Relaxed structures: Y4IrIn

In Y4IrIn, one Ir atom in 4 was replaced by Co, Ru or Rh. All runs used one cell of 24 atoms, in which the atoms and the lattice relaxed.

Y4IrIn (F-43m), relaxed in r2SCAN+rVV10:
{"group": "F-43m", "cell": {"a": 13.629}, "sites": [["In", "16e", 0.1672, 0.1672, 0.3328], ["Ir", "16e", 0.1091, 0.1091, 0.8909], ["Y", "16e", 0.099, 0.099, 0.099], ["Y", "24f", 0, 0, 0.3093], ["Y", "24g", 0.0583, 0.25, 0.75]]}

Co substituting for Ir in Y4IrIn (F-43m), 1 in 4, relaxed in r2SCAN:
{"group": "R3m", "cell": {"a": 9.664, "c": 23.571}, "sites": [["Co", "3a", 0, 0, 0.1101], ["In", "3a", 0, 0, 0.6675], ["In", "9b", 0.2215, 0.1107, 0.7773], ["Ir", "9b", 0.0422, 0.5211, 0.6301], ["Y", "3a", 0, 0, 0.9007], ["Y", "9b", 0.0776, 0.5388, 0.9802], ["Y", "9b", 0.0782, 0.5391, 0.2307], ["Y", "9b", 0.2034, 0.4067, 0.7007], ["Y", "9b", 0.2073, 0.4146, 0.1032], ["Y", "9b", 0.2074, 0.4148, 0.8516]]}

Co substituting for Ir in Y4IrIn (F-43m), 1 in 4, relaxed in PBEsol:
{"group": "R3m", "cell": {"a": 9.533, "c": 23.271}, "sites": [["Co", "3a", 0, 0, 0.1097], ["In", "3a", 0, 0, 0.6677], ["In", "9b", 0.2209, 0.1105, 0.7771], ["Ir", "9b", 0.0437, 0.5219, 0.63], ["Y", "3a", 0, 0, 0.8997], ["Y", "9b", 0.0779, 0.539, 0.2308], ["Y", "9b", 0.0779, 0.539, 0.9802], ["Y", "9b", 0.2032, 0.4064, 0.7011], ["Y", "9b", 0.2077, 0.4153, 0.1033], ["Y", "9b", 0.2078, 0.4156, 0.8517]]}

Co substituting for Ir in Y4IrIn (F-43m), 1 in 4, relaxed in r2SCAN+rVV10:
{"group": "R3m", "cell": {"a": 9.621, "c": 23.473}, "sites": [["Co", "3a", 0, 0, 0.11], ["In", "3a", 0, 0, 0.6676], ["In", "9b", 0.2211, 0.1106, 0.7772], ["Ir", "9b", 0.0427, 0.5214, 0.6301], ["Y", "3a", 0, 0, 0.9003], ["Y", "9b", 0.0777, 0.5388, 0.9802], ["Y", "9b", 0.0781, 0.539, 0.2308], ["Y", "9b", 0.2032, 0.4064, 0.7009], ["Y", "9b", 0.2074, 0.4147, 0.1032], ["Y", "9b", 0.2075, 0.415, 0.8516]]}

Co substituting for Ir in Y4IrIn (F-43m), 1 in 4, relaxed in HSE06:
{"group": "R3m", "cell": {"a": 9.663, "c": 23.58}, "sites": [["Co", "3a", 0, 0, 0.1106], ["In", "3a", 0, 0, 0.6674], ["In", "9b", 0.2212, 0.1106, 0.7772], ["Ir", "9b", 0.0424, 0.5212, 0.6301], ["Y", "3a", 0, 0, 0.9009], ["Y", "9b", 0.0776, 0.5388, 0.9803], ["Y", "9b", 0.0777, 0.5388, 0.2308], ["Y", "9b", 0.2039, 0.4079, 0.7006], ["Y", "9b", 0.2076, 0.4153, 0.8516], ["Y", "9b", 0.2078, 0.4157, 0.1032]]}

Ru substituting for Ir in Y4IrIn (F-43m), 1 in 4, relaxed in r2SCAN:
{"group": "R3m", "cell": {"a": 9.674, "c": 23.69}, "sites": [["In", "3a", 0, 0, 0.6673], ["In", "9b", 0.2212, 0.1106, 0.7775], ["Ir", "9b", 0.0415, 0.5208, 0.6297], ["Ru", "3a", 0, 0, 0.1106], ["Y", "3a", 0, 0, 0.9009], ["Y", "9b", 0.0769, 0.5385, 0.9808], ["Y", "9b", 0.079, 0.5395, 0.2304], ["Y", "9b", 0.2025, 0.4049, 0.6997], ["Y", "9b", 0.2058, 0.4115, 0.8522], ["Y", "9b", 0.2058, 0.4117, 0.1033]]}

Ru substituting for Ir in Y4IrIn (F-43m), 1 in 4, relaxed in PBEsol:
{"group": "R3m", "cell": {"a": 9.547, "c": 23.383}, "sites": [["In", "3a", 0, 0, 0.6676], ["In", "9b", 0.2206, 0.1103, 0.7774], ["Ir", "9b", 0.043, 0.5215, 0.6299], ["Ru", "3a", 0, 0, 0.1098], ["Y", "3a", 0, 0, 0.9002], ["Y", "9b", 0.0774, 0.5387, 0.9807], ["Y", "9b", 0.0791, 0.5395, 0.2304], ["Y", "9b", 0.2018, 0.4035, 0.7], ["Y", "9b", 0.2059, 0.4117, 0.1034], ["Y", "9b", 0.2062, 0.4123, 0.8523]]}

Ru substituting for Ir in Y4IrIn (F-43m), 1 in 4, relaxed in r2SCAN+rVV10:
{"group": "R3m", "cell": {"a": 9.634, "c": 23.584}, "sites": [["In", "3a", 0, 0, 0.3326], ["In", "9b", 0.1104, 0.2209, 0.2225], ["Ir", "9b", 0.1877, 0.3753, 0.7035], ["Ru", "3a", 0, 0, 0.8896], ["Y", "3a", 0, 0, 0.0994], ["Y", "9b", 0.0708, 0.5354, 0.6335], ["Y", "9b", 0.0783, 0.5392, 0.4811], ["Y", "9b", 0.0784, 0.5392, 0.23], ["Y", "9b", 0.2052, 0.4103, 0.3525], ["Y", "9b", 0.2062, 0.4124, 0.1029]]}

Ru substituting for Ir in Y4IrIn (F-43m), 1 in 4, relaxed in HSE06:
{"group": "R3m", "cell": {"a": 9.675, "c": 23.692}, "sites": [["In", "3a", 0, 0, 0.3326], ["In", "9b", 0.1106, 0.2212, 0.2226], ["Ir", "9b", 0.1874, 0.3749, 0.7037], ["Ru", "3a", 0, 0, 0.8892], ["Y", "3a", 0, 0, 0.099], ["Y", "9b", 0.0726, 0.5363, 0.6337], ["Y", "9b", 0.0784, 0.5392, 0.4811], ["Y", "9b", 0.0785, 0.5393, 0.2301], ["Y", "9b", 0.205, 0.41, 0.3524], ["Y", "9b", 0.206, 0.4119, 0.1028]]}

Rh substituting for Ir in Y4IrIn (F-43m), 1 in 4, relaxed in r2SCAN:
{"group": "R3m", "cell": {"a": 9.688, "c": 23.653}, "sites": [["In", "3a", 0, 0, 0.6671], ["In", "9b", 0.2211, 0.1106, 0.7776], ["Ir", "9b", 0.0426, 0.5213, 0.6306], ["Rh", "3a", 0, 0, 0.1093], ["Y", "3a", 0, 0, 0.9015], ["Y", "9b", 0.0779, 0.539, 0.9803], ["Y", "9b", 0.0792, 0.5396, 0.2301], ["Y", "9b", 0.2014, 0.4029, 0.6995], ["Y", "9b", 0.2056, 0.4111, 0.8531], ["Y", "9b", 0.2073, 0.4145, 0.1029]]}

Rh substituting for Ir in Y4IrIn (F-43m), 1 in 4, relaxed in PBEsol:
{"group": "R3m", "cell": {"a": 9.562, "c": 23.344}, "sites": [["In", "3a", 0, 0, 0.6673], ["In", "9b", 0.2206, 0.1103, 0.7775], ["Ir", "9b", 0.0438, 0.5219, 0.6307], ["Rh", "3a", 0, 0, 0.1088], ["Y", "3a", 0, 0, 0.9007], ["Y", "9b", 0.078, 0.539, 0.9802], ["Y", "9b", 0.0791, 0.5396, 0.2301], ["Y", "9b", 0.2007, 0.4014, 0.6998], ["Y", "9b", 0.2058, 0.4116, 0.853], ["Y", "9b", 0.2073, 0.4146, 0.103]]}

Rh substituting for Ir in Y4IrIn (F-43m), 1 in 4, relaxed in r2SCAN+rVV10:
{"group": "R3m", "cell": {"a": 9.647, "c": 23.549}, "sites": [["In", "3a", 0, 0, 0.6672], ["In", "9b", 0.2208, 0.1104, 0.7776], ["Ir", "9b", 0.0431, 0.5215, 0.6306], ["Rh", "3a", 0, 0, 0.1091], ["Y", "3a", 0, 0, 0.9012], ["Y", "9b", 0.078, 0.539, 0.9802], ["Y", "9b", 0.0791, 0.5396, 0.2301], ["Y", "9b", 0.2011, 0.4021, 0.6997], ["Y", "9b", 0.2057, 0.4114, 0.8531], ["Y", "9b", 0.2073, 0.4145, 0.1029]]}

Rh substituting for Ir in Y4IrIn (F-43m), 1 in 4, relaxed in HSE06:
{"group": "R3m", "cell": {"a": 9.691, "c": 23.656}, "sites": [["In", "3a", 0, 0, 0.6671], ["In", "9b", 0.221, 0.1105, 0.7776], ["Ir", "9b", 0.0428, 0.5214, 0.6306], ["Rh", "3a", 0, 0, 0.1093], ["Y", "3a", 0, 0, 0.9018], ["Y", "9b", 0.0782, 0.5391, 0.9803], ["Y", "9b", 0.079, 0.5395, 0.2301], ["Y", "9b", 0.2019, 0.4038, 0.6993], ["Y", "9b", 0.2057, 0.4114, 0.8532], ["Y", "9b", 0.2074, 0.4147, 0.1028]]}
